Relaxed structures from a DFT study of P on Al's site in AlSb (F-43m)

They can include metastable forms and reference structures, such as a clean host or a free molecule. Learned potentials proposed many of the starting structures, and made any amorphous part.

A periodic cell (Al26PSb27, charge +2), relaxed in r2SCAN+rVV10:
54
Lattice="9.2372 0 -9.2372 0 9.2372 -9.2372 9.2372 9.2372 0" pbc="T T T"
Sb 16.959 16.958 -16.959
Sb 10.765 10.767 -16.939
Sb 13.872 13.873 -16.918
Sb 13.86 10.803 -13.851
Sb 16.92 13.87 -13.866
Sb 13.857 16.936 -13.856
Sb 10.779 7.7 -13.823
Sb 7.704 10.771 -13.832
Sb 10.795 13.871 -13.842
Al 6.161 6.17 -12.312
Al 9.238 9.235 -12.295
Al 12.306 12.311 -12.301
Sb 10.769 4.642 -10.768
Sb 7.695 7.7 -10.777
Sb 13.827 7.698 -10.778
Sb 4.637 10.771 -10.762
Sb 10.776 10.777 -10.775
Sb 16.945 10.764 -10.774
Sb 7.695 13.821 -10.779
Sb 13.841 13.873 -10.79
Sb 10.752 16.96 -10.752
P 9.239 0.021 -9.234
Al 6.144 3.094 -9.189
Al 3.087 6.149 -9.17
Al 9.237 6.181 -9.237
Al 6.178 9.235 -9.233
Al 12.297 9.235 -9.239
Al 9.239 12.298 -9.235
Sb 7.703 4.641 -7.707
Sb 4.645 7.703 -7.694
Sb 10.779 7.699 -7.697
Sb 7.7 10.777 -7.698
Sb 13.837 10.771 -7.709
Sb 10.779 13.825 -7.694
Al 3.091 3.071 -6.151
Al 6.149 6.138 -6.154
Al 12.315 6.171 -6.16
Al 9.236 9.233 -6.177
Al 6.173 12.311 -6.169
Al 6.15 0.053 -6.15
Al 9.178 3.099 -6.138
Al 0.066 6.149 -6.146
Al 3.096 9.174 -6.135
Sb 7.697 7.694 -4.65
Sb 4.618 4.611 -4.619
Sb 10.771 10.77 -4.642
Al 3.09 0.053 -3.087
Al 0.059 3.095 -3.097
Al 6.145 3.07 -3.086
Al 3.086 6.138 -3.084
Al 9.173 6.146 -3.084
Al 6.142 9.166 -3.098
Al 6.152 6.146 -0.066
Al 3.092 3.098 -0.048

A periodic cell (Al26PSb27), relaxed in r2SCAN+rVV10:
54
Lattice="9.2372 0 -9.2372 0 9.2372 -9.2372 9.2372 9.2372 0" pbc="T T T"
Al 15.382 15.4 -18.422
Sb 10.696 10.728 -17.023
Sb 13.816 13.808 -16.946
Sb 16.827 16.958 -16.804
Al 15.382 12.306 -15.389
Al 12.304 15.367 -15.405
Al 18.436 15.395 -15.375
Sb 10.757 7.696 -13.854
Sb 13.845 10.745 -13.867
Sb 10.763 13.81 -13.891
Sb 13.855 16.884 -13.857
Sb 7.681 10.795 -13.832
Sb 16.933 13.819 -13.829
Al 6.172 6.142 -12.303
Al 12.33 6.184 -12.317
Al 9.235 9.248 -12.311
Al 12.322 12.307 -12.329
Al 9.289 15.404 -12.322
Sb 10.912 16.956 -10.875
Sb 10.781 4.65 -10.783
Sb 7.697 7.706 -10.776
Sb 13.867 7.705 -10.752
Sb 4.649 10.793 -10.796
Sb 10.777 10.789 -10.774
Sb 13.884 13.818 -10.779
Sb 7.722 13.914 -10.751
Sb 16.986 10.787 -10.717
Al 12.34 15.39 -9.274
P 9.208 18.362 -9.263
Al 6.172 3.07 -9.196
Al 9.239 6.174 -9.235
Al 6.165 9.249 -9.236
Al 12.315 9.248 -9.231
Al 9.24 12.327 -9.234
Sb 7.691 4.651 -7.69
Sb 4.623 7.694 -7.716
Sb 10.782 7.704 -7.692
Sb 7.703 10.788 -7.694
Sb 13.835 10.796 -7.678
Sb 10.761 13.905 -7.713
Al 9.194 3.045 -6.193
Al 3.062 3.125 -6.17
Al 3.043 9.207 -6.196
Al 9.247 9.249 -6.156
Al 6.094 0.028 -6.09
Al 6.159 6.183 -6.141
Sb 4.621 4.635 -4.615
Sb 7.724 7.706 -4.605
Sb 10.796 10.795 -4.63
Al 3.148 0.025 -3.139
Al 0.035 3.068 -3.06
Al 6.184 3.135 -3.056
Al 6.185 9.232 -3.049
Al 3.048 3.045 -0.049

A periodic cell (Al26PSb27, charge -2), relaxed in r2SCAN+rVV10:
54
Lattice="9.2372 0 -9.2372 0 9.2372 -9.2372 9.2372 9.2372 0" pbc="T T T"
Al 12.226 12.225 -18.346
Sb 10.509 10.571 -17.195
Sb 13.815 13.837 -16.938
Sb 16.787 16.933 -16.783
Al 12.199 9.354 -15.514
Al 9.389 12.249 -15.468
Al 9.205 6.202 -15.35
Al 15.375 12.348 -15.365
Al 6.159 9.304 -15.298
Al 12.348 15.386 -15.345
Sb 10.79 7.745 -13.854
Sb 13.808 10.773 -13.89
Sb 7.744 10.864 -13.83
Sb 16.98 13.812 -13.791
Sb 10.748 13.878 -13.845
Sb 13.929 16.926 -13.818
Al 6.215 6.144 -12.27
Al 12.312 6.204 -12.288
Al 3.211 9.296 -12.342
Al 9.251 9.276 -12.301
Al 15.385 9.28 -12.316
Al 6.223 12.39 -12.257
Al 12.339 12.364 -12.331
Sb 10.996 16.955 -10.898
Sb 13.86 7.737 -10.754
Sb 10.802 10.825 -10.756
Sb 10.82 4.625 -10.736
Sb 7.734 7.725 -10.744
Sb 16.968 10.698 -10.735
Sb 4.655 10.859 -10.738
Sb 13.937 13.814 -10.736
Sb 7.737 13.947 -10.721
Al 3.153 6.193 -9.26
Al 6.246 3.037 -9.175
Al 9.266 6.164 -9.206
Al 15.386 6.207 -9.186
Al 6.177 9.274 -9.223
Al 12.332 9.272 -9.208
Al 9.259 12.365 -9.214
Sb 4.633 7.747 -7.672
Sb 10.813 7.716 -7.661
Sb 7.721 10.824 -7.67
Sb 10.787 13.952 -7.693
Sb 7.744 4.628 -7.642
Sb 13.859 10.819 -7.641
Al 3.092 3.172 -6.143
Al 6.196 6.207 -6.148
Al 9.267 9.272 -6.141
Sb 4.656 4.678 -4.58
Sb 7.722 7.749 -4.602
Sb 10.839 10.811 -4.612
Al 0.058 3.027 -2.995
Al 9.271 6.274 -3.008
P 8.626 8.42 -0.629

A periodic cell (Al26PSb27, charge -2, atomic moments summing to 0.8 μB), relaxed in r2SCAN+rVV10:
54
Lattice="9.2372 0 -9.2372 0 9.2372 -9.2372 9.2372 9.2372 0" pbc="T T T"
Al 12.221 12.241 -18.37
Al 15.403 15.403 -18.435
Sb 10.554 10.569 -17.158
Sb 13.814 13.837 -16.936
Sb 16.831 16.926 -16.808
Al 12.254 9.393 -15.459
Al 9.348 12.248 -15.487
Al 15.383 12.364 -15.359
Al 12.342 15.4 -15.36
Al 9.24 6.207 -15.343
Sb 10.763 13.851 -13.88
Sb 10.816 7.762 -13.846
Sb 7.735 10.842 -13.847
Sb 13.88 10.788 -13.826
Sb 16.963 13.869 -13.808
Sb 13.887 16.976 -13.831
Al 6.188 6.191 -12.287
Al 12.339 6.224 -12.277
Al 9.255 9.277 -12.305
Al 6.188 12.35 -12.289
Al 12.348 12.369 -12.327
Al 9.268 15.424 -12.28
Al 9.215 3.076 -12.217
Al 15.487 9.347 -12.22
Sb 10.931 16.931 -10.874
Sb 10.809 10.821 -10.761
Sb 10.818 4.646 -10.749
Sb 7.732 7.735 -10.744
Sb 13.898 7.75 -10.742
Sb 4.636 10.842 -10.738
Sb 7.718 13.877 -10.749
Sb 13.904 13.872 -10.748
Sb 17.128 10.674 -10.576
Al 6.253 3.082 -9.258
Al 3.14 6.204 -9.225
Al 9.267 6.171 -9.206
Al 6.174 9.274 -9.216
Al 12.346 9.275 -9.21
Al 9.256 12.344 -9.217
Sb 7.725 4.646 -7.653
Sb 10.808 7.732 -7.667
Sb 7.715 10.821 -7.662
Sb 13.863 10.867 -7.688
Sb 10.771 13.947 -7.703
Sb 4.636 7.761 -7.65
Al 3.083 3.178 -6.153
Al 6.132 0.091 -6.108
Al 6.204 6.225 -6.127
Al 9.268 9.274 -6.128
Sb 4.649 4.683 -4.588
Sb 7.734 7.758 -4.571
Sb 10.788 10.866 -4.609
Al 3.142 0.095 -3.11
P 8.547 7.974 -0.716

A periodic cell (Al26PSb27, charge -4), relaxed in r2SCAN+rVV10:
54
Lattice="9.2372 0 -9.2372 0 9.2372 -9.2372 9.2372 9.2372 0" pbc="T T T"
Al 12.192 12.291 -18.372
Al 15.349 15.383 -18.342
Sb 10.513 10.587 -17.209
Sb 17.132 16.949 -17.136
Sb 13.741 13.858 -16.845
Al 15.579 18.426 -15.609
Al 12.18 9.377 -15.474
Al 9.331 12.243 -15.472
Al 18.344 15.379 -15.36
Al 15.309 12.314 -15.322
Al 12.221 15.394 -15.215
Sb 14.009 17.006 -14.034
Sb 10.723 7.721 -13.872
Sb 7.678 10.796 -13.904
Sb 13.77 10.765 -13.792
Sb 10.571 13.863 -13.758
Sb 16.844 13.851 -13.758
Al 12.28 6.231 -12.279
Al 9.176 9.25 -12.314
Al 12.259 12.382 -12.289
Al 15.217 15.397 -12.259
Al 15.448 9.39 -12.186
Al 18.366 12.295 -12.195
Al 9.262 15.634 -11.885
Sb 11.785 16.619 -11.838
Sb 7.618 7.702 -10.765
Sb 10.743 4.66 -10.746
Sb 13.86 7.729 -10.719
Sb 10.719 10.78 -10.739
Sb 4.662 10.939 -10.727
Sb 7.628 13.859 -10.718
Sb 13.731 13.883 -10.62
Sb 17.189 10.593 -10.524
P 9.878 16.838 -9.902
Al 15.439 12.255 -9.374
Al 11.862 15.638 -9.305
Al 9.166 6.166 -9.185
Al 6.064 9.233 -9.218
Al 12.287 9.254 -9.184
Al 9.163 12.311 -9.175
Sb 7.636 4.596 -7.665
Sb 4.464 7.71 -7.721
Sb 13.885 10.806 -7.704
Sb 10.712 13.866 -7.652
Sb 10.74 7.699 -7.632
Sb 7.624 10.752 -7.631
Al 3.082 3.141 -6.203
Al 6.131 6.232 -6.147
Al 9.208 9.235 -6.067
Sb 10.719 10.943 -4.665
Sb 4.589 4.676 -4.598
Sb 7.688 7.724 -4.478
Al 3.353 0.391 -3.357
Al 6.192 3.138 -3.093

A periodic cell (Al26PSb27, charge -3, atomic moments summing to 0.4 μB), relaxed in r2SCAN+rVV10:
54
Lattice="9.2372 0 -9.2372 0 9.2372 -9.2372 9.2372 9.2372 0" pbc="T T T"
Al 15.36 15.378 -18.379
Sb 10.514 10.603 -17.179
Sb 17.1 16.939 -17.1
Sb 13.757 13.852 -16.883
Al 12.178 9.394 -15.467
Al 9.339 12.282 -15.475
Al 18.37 15.372 -15.364
Al 15.305 12.32 -15.326
Al 12.236 15.389 -15.285
Sb 13.999 16.997 -14.024
Sb 10.727 7.729 -13.883
Sb 7.707 10.816 -13.904
Sb 13.774 10.769 -13.798
Sb 10.615 13.889 -13.753
Sb 16.853 13.856 -13.773
Al 12.279 6.238 -12.286
Al 9.189 9.253 -12.315
Al 12.272 12.379 -12.286
Al 15.255 15.393 -12.253
Al 15.445 9.404 -12.193
Al 18.352 12.299 -12.191
Al 9.23 15.6 -11.946
Sb 11.657 16.739 -11.677
Sb 10.742 4.661 -10.76
Sb 7.63 7.71 -10.763
Sb 13.874 7.732 -10.737
Sb 10.732 10.784 -10.743
Sb 4.632 10.92 -10.731
Sb 7.629 13.826 -10.736
Sb 13.737 13.887 -10.623
Sb 17.158 10.61 -10.536
P 9.809 16.657 -9.826
Al 15.456 12.278 -9.356
Al 11.925 15.586 -9.253
Al 9.174 6.166 -9.195
Al 6.063 9.234 -9.221
Al 12.301 9.252 -9.2
Al 9.169 12.298 -9.179
Al 12.171 3.053 -9.138
Sb 7.64 4.616 -7.658
Sb 4.469 7.729 -7.701
Sb 10.741 7.711 -7.652
Sb 13.892 10.812 -7.718
Sb 7.617 10.758 -7.639
Sb 10.724 13.826 -7.638
Al 15.565 9.228 -6.339
Al 3.093 3.118 -6.184
Al 6.127 6.238 -6.142
Al 9.199 9.235 -6.084
Sb 10.702 10.931 -4.658
Sb 4.588 4.678 -4.6
Sb 7.679 7.737 -4.483
Al 3.388 0.398 -3.424
Al 6.171 3.119 -3.104

A periodic cell (Al26PSb27, charge -1, atomic moments summing to 0.4 μB), relaxed in r2SCAN+rVV10:
54
Lattice="9.2372 0 -9.2372 0 9.2372 -9.2372 9.2372 9.2372 0" pbc="T T T"
Al 12.25 12.245 -18.358
Sb 10.553 10.606 -17.156
Sb 13.831 13.843 -16.919
Sb 16.842 16.929 -16.842
Al 12.219 9.359 -15.492
Al 9.359 12.252 -15.455
Al 9.253 6.192 -15.355
Al 15.398 12.349 -15.364
Al 12.358 15.409 -15.352
Al 6.176 9.305 -15.308
Sb 13.819 10.796 -13.887
Sb 10.787 13.857 -13.871
Sb 10.801 7.754 -13.848
Sb 7.748 10.851 -13.816
Sb 16.976 13.842 -13.801
Sb 13.917 16.942 -13.802
Al 6.217 6.161 -12.262
Al 12.323 6.204 -12.292
Al 3.175 9.301 -12.3
Al 9.26 9.27 -12.291
Al 15.371 9.285 -12.337
Al 6.207 12.38 -12.267
Al 12.345 12.356 -12.312
Al 9.277 15.427 -12.317
Sb 10.889 16.937 -10.852
Sb 13.868 7.74 -10.755
Sb 16.945 10.753 -10.76
Sb 10.83 4.637 -10.731
Sb 7.74 7.727 -10.736
Sb 4.661 10.849 -10.725
Sb 10.807 10.819 -10.75
Sb 13.919 13.842 -10.737
Sb 7.739 13.925 -10.731
Al 6.219 3.073 -9.155
Al 3.135 6.191 -9.22
Al 9.269 6.166 -9.203
Al 15.369 6.173 -9.198
Al 6.186 9.268 -9.213
Al 12.334 9.268 -9.207
Al 9.263 12.354 -9.212
Sb 10.812 7.718 -7.662
Sb 4.632 7.755 -7.665
Sb 7.726 10.819 -7.668
Sb 10.802 13.911 -7.679
Sb 7.745 4.641 -7.636
Sb 13.866 10.805 -7.645
Al 3.108 3.144 -6.126
Al 6.186 6.207 -6.141
Al 9.268 9.268 -6.139
Sb 4.655 4.673 -4.581
Sb 7.724 7.744 -4.598
Sb 10.832 10.801 -4.605
Al 0.077 3.067 -3.02
P 8.49 8.399 -0.748

A periodic cell (Al26PSb27, charge +1, atomic moments summing to 0.4 μB), relaxed in r2SCAN+rVV10:
54
Lattice="9.2372 0 -9.2372 0 9.2372 -9.2372 9.2372 9.2372 0" pbc="T T T"
Sb 10.746 10.768 -16.965
Sb 13.849 13.85 -16.927
Sb 16.902 16.951 -16.892
Sb 13.854 10.779 -13.857
Sb 10.784 13.85 -13.862
Sb 13.857 16.923 -13.855
Sb 10.773 7.696 -13.838
Sb 7.698 10.777 -13.835
Sb 16.928 13.853 -13.849
Al 6.165 6.163 -12.31
Al 9.24 9.238 -12.302
Al 12.315 12.313 -12.312
Sb 10.775 4.642 -10.774
Sb 7.697 7.702 -10.775
Sb 13.844 7.697 -10.771
Sb 4.639 10.777 -10.775
Sb 10.778 10.782 -10.776
Sb 16.957 10.786 -10.753
Sb 7.705 13.858 -10.769
Sb 13.862 13.855 -10.784
Sb 10.82 16.95 -10.807
Al 6.153 3.086 -9.195
Al 3.091 6.152 -9.215
Al 9.238 6.175 -9.236
Al 6.17 9.238 -9.232
Al 12.305 9.237 -9.239
Al 9.238 12.309 -9.236
P 9.231 18.455 -9.242
Sb 7.699 4.643 -7.7
Sb 4.633 7.697 -7.699
Sb 10.779 7.701 -7.696
Sb 7.698 10.782 -7.696
Sb 13.838 10.776 -7.7
Sb 10.77 13.857 -7.704
Al 9.191 3.082 -6.155
Al 12.312 6.161 -6.161
Al 3.075 9.194 -6.159
Al 9.235 9.236 -6.169
Al 6.162 12.312 -6.16
Al 12.312 12.323 -6.163
Al 6.133 0.036 -6.132
Al 0.021 6.153 -6.145
Al 6.151 6.152 -6.148
Sb 4.618 4.611 -4.619
Sb 7.703 7.697 -4.63
Sb 10.776 10.775 -4.637
Al 3.106 0.035 -3.103
Al 0.044 3.085 -3.084
Al 6.162 3.089 -3.074
Al 3.089 6.151 -3.084
Al 9.22 6.154 -3.085
Al 6.161 9.198 -3.076
Al 3.081 3.081 -0.044
Al 6.151 6.154 -0.016

A periodic cell (Al26PSb27, charge -1, atomic moments summing to 0.4 μB), relaxed in r2SCAN+rVV10:
54
Lattice="9.2372 0 -9.2372 0 9.2372 -9.2372 9.2372 9.2372 0" pbc="T T T"
Al 12.234 12.223 -18.418
Al 15.363 15.411 -18.4
Sb 10.545 10.574 -17.17
Sb 13.803 13.807 -16.937
Sb 16.787 16.928 -16.76
Al 12.211 9.28 -15.503
Al 9.299 12.226 -15.478
Al 15.384 12.326 -15.379
Al 12.335 15.387 -15.377
Al 9.207 6.183 -15.344
Al 6.133 9.297 -15.281
Sb 13.8 10.761 -13.91
Sb 10.775 13.813 -13.903
Sb 10.781 7.724 -13.842
Sb 7.723 10.845 -13.808
Sb 16.953 13.819 -13.812
Sb 13.891 16.912 -13.823
Al 6.199 6.147 -12.281
Al 12.326 6.196 -12.289
Al 3.196 9.289 -12.336
Al 9.251 9.266 -12.295
Al 15.365 9.264 -12.341
Al 12.333 12.328 -12.328
Al 6.217 12.411 -12.258
Al 9.318 15.417 -12.337
Sb 10.96 16.928 -10.907
Sb 7.723 7.717 -10.754
Sb 4.67 10.843 -10.753
Sb 10.795 10.813 -10.751
Sb 16.911 10.778 -10.779
Sb 13.903 13.822 -10.763
Sb 10.807 4.632 -10.748
Sb 13.871 7.729 -10.745
Sb 7.75 13.97 -10.723
Al 3.139 6.179 -9.263
Al 6.2 3.075 -9.189
Al 9.259 6.168 -9.214
Al 6.183 9.265 -9.223
Al 12.335 9.272 -9.204
Al 9.261 12.367 -9.214
Sb 7.726 4.635 -7.661
Sb 4.638 7.724 -7.69
Sb 10.8 7.718 -7.672
Sb 7.726 10.812 -7.679
Sb 10.786 13.942 -7.688
Sb 13.862 10.815 -7.645
Al 3.085 3.153 -6.143
Al 6.189 6.199 -6.14
Al 9.269 9.272 -6.135
Sb 4.647 4.669 -4.589
Sb 7.732 7.732 -4.593
Sb 10.827 10.81 -4.601
Al 0.038 3.065 -3.026
P 8.848 8.732 -0.376

A periodic cell (Al26PSb27, charge -2), relaxed in r2SCAN+rVV10:
54
Lattice="9.2372 0 -9.2372 0 9.2372 -9.2372 9.2372 9.2372 0" pbc="T T T"
Al 15.413 15.484 -18.398
Sb 10.793 10.587 -17.041
Sb 13.819 13.843 -16.964
Sb 16.961 16.995 -16.827
Al 15.35 12.35 -15.353
Al 12.371 9.307 -15.298
Al 18.327 15.388 -15.243
Sb 10.705 13.723 -13.993
Sb 7.64 10.779 -13.874
Sb 13.809 16.926 -13.92
Sb 10.758 7.727 -13.837
Sb 13.871 10.839 -13.735
Sb 16.809 13.854 -13.703
Al 12.312 6.215 -12.282
Al 9.206 9.271 -12.312
Al 15.499 9.356 -12.187
Al 18.338 12.256 -12.208
Al 12.327 12.443 -12.242
Al 15.194 15.382 -12.202
Sb 11.176 16.774 -11.331
Sb 10.741 4.634 -10.802
Sb 7.643 7.709 -10.798
Sb 4.649 10.845 -10.842
Sb 10.744 10.828 -10.773
Sb 7.723 13.979 -10.779
Sb 13.866 7.755 -10.746
Sb 17.161 10.598 -10.511
Sb 13.666 13.993 -10.523
Al 15.38 12.263 -9.455
Al 6.133 9.275 -9.26
Al 9.183 6.153 -9.248
Al 12.285 9.279 -9.22
Al 9.21 12.378 -9.237
P 0.733 8.39 -9.015
Al 2.581 6.692 -8.93
Sb 7.629 4.572 -7.766
Sb 10.727 7.71 -7.718
Sb 7.651 10.836 -7.709
Sb 13.842 10.842 -7.726
Sb 4.635 7.776 -7.649
Sb 10.646 13.94 -7.626
Al 9.167 2.929 -6.325
Al 3.056 3.169 -6.222
Al 12.247 6.128 -6.188
Al 6.167 6.158 -6.193
Al 15.329 9.231 -6.191
Al 9.208 9.273 -6.182
Sb 10.694 10.924 -4.696
Sb 4.595 4.678 -4.627
Sb 7.645 7.757 -4.644
Al 3.143 0.208 -3.303
Al 9.242 6.162 -3.239
Al 6.201 3.183 -3.098
Al 3.032 3.048 -0.051

A periodic cell (Al26PSb27, charge -2, atomic moments summing to 0.8 μB), relaxed in r2SCAN+rVV10:
54
Lattice="9.2372 0 -9.2372 0 9.2372 -9.2372 9.2372 9.2372 0" pbc="T T T"
Sb 10.565 10.635 -17.179
Sb 13.809 13.889 -16.952
Sb 16.939 16.956 -16.886
Al 12.228 9.382 -15.466
Al 15.332 12.371 -15.361
Al 18.388 15.374 -15.328
Sb 10.749 7.75 -13.897
Sb 7.676 10.844 -13.872
Sb 10.721 13.827 -13.939
Sb 13.824 16.986 -13.886
Sb 13.801 10.82 -13.834
Sb 16.855 13.861 -13.755
Al 12.28 6.237 -12.313
Al 9.212 9.277 -12.342
Al 12.307 12.412 -12.297
Al 15.281 15.417 -12.261
Al 15.444 9.411 -12.221
Al 18.348 12.279 -12.198
Sb 10.981 16.847 -11.141
Sb 10.741 4.664 -10.794
Sb 7.661 7.742 -10.796
Sb 13.849 7.767 -10.78
Sb 10.751 10.822 -10.789
Sb 4.621 10.885 -10.767
Sb 7.709 13.951 -10.764
Sb 13.781 13.916 -10.648
Sb 17.144 10.606 -10.527
Al 6.133 9.284 -9.25
Al 15.438 12.271 -9.348
Al 12.212 3.085 -9.201
Al 9.193 6.187 -9.242
Al 15.378 6.229 -9.208
Al 12.298 9.286 -9.228
Al 9.216 12.35 -9.236
Al 2.883 6.313 -9.123
P 10.088 17.181 -8.796
Sb 7.638 4.643 -7.722
Sb 10.73 7.748 -7.705
Sb 4.588 7.786 -7.695
Sb 7.647 10.841 -7.693
Sb 13.853 10.831 -7.705
Sb 10.72 13.852 -7.643
Al 9.236 3.037 -6.289
Al 6.143 0.031 -6.167
Al 3.067 3.109 -6.157
Al 6.125 6.218 -6.19
Al 12.27 6.191 -6.17
Al 9.202 9.29 -6.153
Sb 4.59 4.69 -4.62
Sb 7.622 7.781 -4.625
Sb 10.71 10.88 -4.624
Al 3.14 0.177 -3.181
Al 9.187 6.169 -3.202
Al 6.169 3.175 -3.079

A periodic cell (Al26PSb27, charge -4), relaxed in r2SCAN+rVV10:
54
Lattice="9.2372 0 -9.2372 0 9.2372 -9.2372 9.2372 9.2372 0" pbc="T T T"
Al 12.233 12.265 -18.316
Sb 10.506 10.582 -17.195
Sb 13.961 13.891 -17.143
Sb 15.94 16.62 -15.93
Al 12.238 9.414 -15.513
Al 9.355 12.291 -15.517
Al 12.494 15.38 -15.471
Al 15.421 12.424 -15.443
Sb 10.784 7.729 -13.987
Sb 17.124 13.891 -13.976
Sb 13.926 10.794 -13.936
Sb 10.85 13.869 -13.949
Sb 7.752 10.956 -13.801
Sb 13.713 17.013 -13.711
Al 15.476 15.394 -12.488
Al 9.266 9.248 -12.397
Al 12.396 12.336 -12.388
Al 12.341 6.248 -12.312
Al 15.518 9.428 -12.252
Al 9.374 15.398 -12.337
Al 18.346 12.285 -12.245
Al 12.149 18.449 -12.128
Sb 10.824 4.607 -10.808
Sb 7.718 7.711 -10.838
Sb 14.022 7.743 -10.772
Sb 10.85 10.767 -10.835
Sb 7.767 13.872 -10.822
Sb 13.961 13.873 -10.846
Sb 4.568 10.823 -10.748
Sb 10.624 16.962 -10.584
Sb 17.185 10.617 -10.53
Al 6.291 3.073 -9.342
Al 9.298 6.18 -9.284
Al 12.422 9.25 -9.251
Al 6.179 9.271 -9.277
Al 9.321 12.333 -9.284
Al 12.369 15.392 -9.339
Al 6.676 15.718 -9.223
P 8.689 16.844 -8.635
Sb 7.73 4.672 -7.709
Sb 10.855 7.714 -7.709
Sb 4.604 7.753 -7.728
Sb 7.746 10.809 -7.728
Sb 13.828 10.957 -7.738
Sb 10.857 13.87 -7.727
Al 9.222 15.67 -6.608
Al 6.204 6.259 -6.173
Al 9.3 9.273 -6.164
Al 3.057 3.139 -6.121
Al 5.921 0.386 -5.901
Sb 4.652 4.696 -4.621
Sb 7.763 7.755 -4.581
Sb 10.775 10.823 -4.55
Al 6.146 3.145 -3.016

A periodic cell (Al63PSb64), relaxed in r2SCAN+rVV10:
128
Lattice="-12.3163 0 12.3163 0 12.3163 12.3163 -12.3163 12.3163 0" pbc="T T T"
Al -3.076 3.066 0.033
Al -9.268 12.286 3.048
Al -3.13 0.009 3.127
Al -6.17 3.098 3.086
Al -0.037 3.063 3.067
Al -9.243 6.182 3.074
Sb -4.621 4.636 4.622
Sb -7.697 7.714 4.617
Sb -10.793 10.772 4.62
Sb -13.873 13.857 4.633
Al -9.232 3.098 6.149
Al -9.243 15.37 6.147
Al -12.311 18.453 6.148
Al -3.083 3.097 6.168
Al -6.155 6.178 6.161
Al -9.242 9.242 6.16
Al -12.328 12.312 6.162
Al -6.16 12.298 6.157
Sb -7.693 4.635 7.696
Sb -10.785 7.697 7.691
Sb -4.611 7.712 7.705
Sb -13.868 10.77 7.696
Sb -7.701 10.773 7.709
Sb -10.784 13.848 7.7
Sb -16.937 13.866 7.693
Sb -13.856 16.945 7.709
Al -9.189 0.008 9.188
Al -12.285 3.066 9.242
Al -6.145 3.097 9.232
Al -9.232 6.174 9.233
Al -3.067 6.18 9.249
Al -12.325 9.231 9.233
Al -6.156 9.238 9.248
Al -15.399 12.321 9.232
Al -9.245 12.31 9.244
Al -12.316 15.396 9.239
Al -6.159 15.374 9.238
Al -9.234 18.459 9.23
Al -3.057 12.289 9.261
Sb -10.773 4.631 10.769
Sb -13.863 7.684 10.767
Sb -7.692 7.696 10.787
Sb -16.935 10.771 10.765
Sb -10.78 10.761 10.778
Sb -4.621 10.774 10.792
Sb -7.706 13.85 10.785
Sb -19.997 13.857 10.758
Sb -13.849 13.85 10.774
Sb -16.922 16.944 10.777
Sb -10.782 16.94 10.78
Sb -13.847 20.043 10.787
Al -9.247 3.062 12.277
Al -12.32 6.157 12.312
Al -15.395 9.232 12.307
Al -9.238 9.229 12.324
Al -18.468 12.313 12.306
Al -12.314 12.308 12.315
Al -6.166 12.313 12.327
Al -15.388 15.393 12.312
Al -9.243 15.398 12.318
Al -18.485 18.45 12.322
Al -12.316 18.486 12.317
Al -6.152 18.456 12.311
Al -15.409 21.552 12.338
P -12.313 24.594 12.32
Sb -16.938 7.698 13.845
Sb -20.011 10.772 13.841
Sb -16.927 13.848 13.847
Sb -23.117 13.872 13.83
Sb -20.031 16.898 13.848
Sb -10.783 20.04 13.85
Sb -13.864 4.631 13.86
Sb -10.774 7.68 13.859
Sb -13.85 10.763 13.851
Sb -7.702 10.771 13.866
Sb -10.78 13.855 13.853
Sb -4.637 13.858 13.873
Sb -13.852 16.938 13.851
Sb -7.709 16.946 13.857
Sb -16.949 19.995 13.86
Sb -13.95 23.081 13.94
Al -15.4 6.174 15.401
Al -18.469 9.241 15.389
Al -12.307 9.23 15.396
Al -15.385 12.31 15.388
Al -9.235 12.324 15.399
Al -18.483 15.369 15.388
Al -12.315 15.397 15.392
Al -21.559 18.441 15.389
Al -15.404 18.458 15.397
Al -18.484 21.536 15.399
Al -12.34 21.552 15.404
Sb -13.846 7.698 16.941
Sb -16.923 10.774 16.931
Sb -10.766 10.772 16.934
Sb -20.032 13.826 16.915
Sb -13.847 13.851 16.931
Sb -7.695 13.867 16.94
Sb -23.101 16.9 16.918
Sb -16.941 16.908 16.932
Sb -10.775 16.945 16.924
Sb -20.021 19.983 16.93
Sb -13.864 19.993 16.941
Sb -16.959 23.075 16.952
Al -15.385 9.239 18.478
Al -12.306 12.313 18.47
Al -15.396 15.374 18.476
Al -18.477 18.449 18.472
Al -12.322 18.456 18.48
Al -21.55 21.535 18.468
Al -15.403 21.536 18.476
Al -18.475 24.627 18.474
Sb -13.841 10.774 20.014
Sb -16.923 13.834 20.027
Sb -10.76 13.858 19.998
Sb -20.018 16.908 20.008
Sb -13.853 16.904 20.023
Sb -23.09 19.995 20.003
Sb -16.934 19.986 20.014
Sb -19.996 23.075 19.992
Al -18.471 21.537 21.547
Al -24.611 21.553 21.544
Al -15.395 18.445 21.554
Sb -23.006 23.081 23.002
Sb -13.837 13.865 23.114
Sb -16.927 16.903 23.096
Sb -20.006 19.994 23.086
Al -21.543 21.551 24.611
